Relaxed structures: HfO2

The outermost plane of Hf on both faces of a (100) film of HfO2 was replaced by Ti, Zr or Sn. The film has 15 atoms in its cell. They relaxed, at the in-plane lattice that an earlier step gave it.

A (100) film of HfO2, about 9 Å thick, relaxed in PBEsol (VASP):
15
Lattice="3.5522 0 0 0 5.131 0 0 0 20.1044" pbc="T T F"
O 0 3.782 6.43
O 0 1.349 6.484
Hf 1.776 2.649 6.723
Hf 0 0.039 8.062
O 1.776 1.38 8.266
O 1.776 3.984 8.257
O 0 0.769 10.052
Hf 1.776 2.407 10.052
O 0 3.323 10.052
O 1.776 1.38 11.838
O 1.776 3.984 11.848
Hf 0 0.039 12.042
Hf 1.776 2.649 13.382
O 0 1.349 13.62
O 0 3.782 13.675

A (100) film of HfO2, about 9 Å thick, with Ti for the outermost Hf, relaxed in PBEsol (VASP):
15
Lattice="3.5522 0 0 0 5.131 0 0 0 20.2461" pbc="T T F"
O 0 1.317 6.588
O 0 3.653 6.635
Ti 1.776 2.654 6.927
Hf 0 0.044 8.127
O 1.776 1.434 8.335
O 1.776 4.003 8.319
O 0 0.82 10.123
Hf 1.776 2.458 10.123
O 0 3.377 10.123
O 1.776 1.434 11.911
O 1.776 4.003 11.927
Hf 0 0.044 12.119
Ti 1.776 2.654 13.319
O 0 3.653 13.611
O 0 1.317 13.658

A (100) film of HfO2, about 9 Å thick, with Zr for the outermost Hf, relaxed in PBEsol (VASP):
15
Lattice="3.5522 0 0 0 5.131 0 0 0 20.2461" pbc="T T F"
O 0 1.325 6.548
O 0 3.789 6.491
Zr 1.776 2.642 6.77
Hf 0 0.035 8.144
O 1.776 1.379 8.344
O 1.776 3.987 8.334
O 0 0.788 10.123
Hf 1.776 2.42 10.123
O 0 3.342 10.123
O 1.776 1.379 11.902
O 1.776 3.987 11.912
Hf 0 0.035 12.102
Zr 1.776 2.642 13.476
O 0 1.325 13.698
O 0 3.789 13.756

A (100) film of HfO2, about 9 Å thick, with Sn for the outermost Hf, relaxed in PBEsol (VASP):
15
Lattice="3.5522 0 0 0 5.131 0 0 0 20.2461" pbc="T T F"
O 0 1.232 6.521
O 0 3.731 6.462
Sn 1.776 2.576 6.7
Hf 0 0.019 8.227
O 1.776 4.039 8.315
O 1.776 1.418 8.37
O 0 0.882 10.123
Hf 1.776 2.492 10.123
O 0 3.46 10.123
O 1.776 1.418 11.876
O 1.776 4.039 11.931
Hf 0 0.019 12.019
Sn 1.776 2.576 13.547
O 0 1.232 13.726
O 0 3.731 13.784
